Relaxed structures: Sr2FeZnO6

Hydrostatic pressure was applied to Sr2FeZnO6. The atoms and the lattice relaxed at each pressure.

Sr2FeZnO6 (Fm-3m), spin-polarized, relaxed in TM (VASP):
{"group": "Fm-3m", "cell": {"a": 7.762}, "sites": [["Fe", "4b", 0, 0, 0.5], ["O", "24e", 0, 0, 0.2613], ["Sr", "8c", 0.25, 0.25, 0.25], ["Zn", "4a", 0, 0, 0]]}

Sr2FeZnO6 (Fm-3m), at 3 GPa, spin-polarized, relaxed in r2SCAN (VASP):
{"group": "Fm-3m", "cell": {"a": 7.701}, "sites": [["Fe", "4b", 0, 0, 0.5], ["O", "24e", 0, 0, 0.2611], ["Sr", "8c", 0.25, 0.25, 0.25], ["Zn", "4a", 0, 0, 0]]}

Sr2FeZnO6 (Fm-3m), at 3 GPa, spin-polarized, relaxed in PBEsol (GPAW):
{"group": "Fm-3m", "cell": {"a": 7.669}, "sites": [["Fe", "4b", 0, 0, 0.5], ["O", "24e", 0, 0, 0.2598], ["Sr", "8c", 0.25, 0.25, 0.25], ["Zn", "4a", 0, 0, 0]]}

Sr2FeZnO6 (Fm-3m), at 6 GPa, spin-polarized, relaxed in r2SCAN (VASP):
{"group": "Fm-3m", "cell": {"a": 7.654}, "sites": [["Fe", "4b", 0, 0, 0.5], ["O", "24e", 0, 0, 0.2605], ["Sr", "8c", 0.25, 0.25, 0.25], ["Zn", "4a", 0, 0, 0]]}

Sr2FeZnO6 (Fm-3m), at 6 GPa, spin-polarized, relaxed in PBEsol (GPAW):
{"group": "Fm-3m", "cell": {"a": 7.622}, "sites": [["Fe", "4b", 0, 0, 0.5], ["O", "24e", 0, 0, 0.2593], ["Sr", "8c", 0.25, 0.25, 0.25], ["Zn", "4a", 0, 0, 0]]}

Sr2FeZnO6 (Fm-3m), at 9 GPa, spin-polarized, relaxed in r2SCAN (VASP):
{"group": "Fm-3m", "cell": {"a": 7.611}, "sites": [["Fe", "4b", 0, 0, 0.5], ["O", "24e", 0, 0, 0.2601], ["Sr", "8c", 0.25, 0.25, 0.25], ["Zn", "4a", 0, 0, 0]]}

Sr2FeZnO6 (Fm-3m), at 9 GPa, spin-polarized, relaxed in PBEsol (GPAW):
{"group": "Fm-3m", "cell": {"a": 7.579}, "sites": [["Fe", "4b", 0, 0, 0.5], ["O", "24e", 0, 0, 0.2589], ["Sr", "8c", 0.25, 0.25, 0.25], ["Zn", "4a", 0, 0, 0]]}

Sr2FeZnO6 (Fm-3m), at 9 GPa, spin-polarized, relaxed in TM (VASP):
{"group": "Fm-3m", "cell": {"a": 7.619}, "sites": [["Fe", "4b", 0, 0, 0.5], ["O", "24e", 0, 0, 0.2598], ["Sr", "8c", 0.25, 0.25, 0.25], ["Zn", "4a", 0, 0, 0]]}
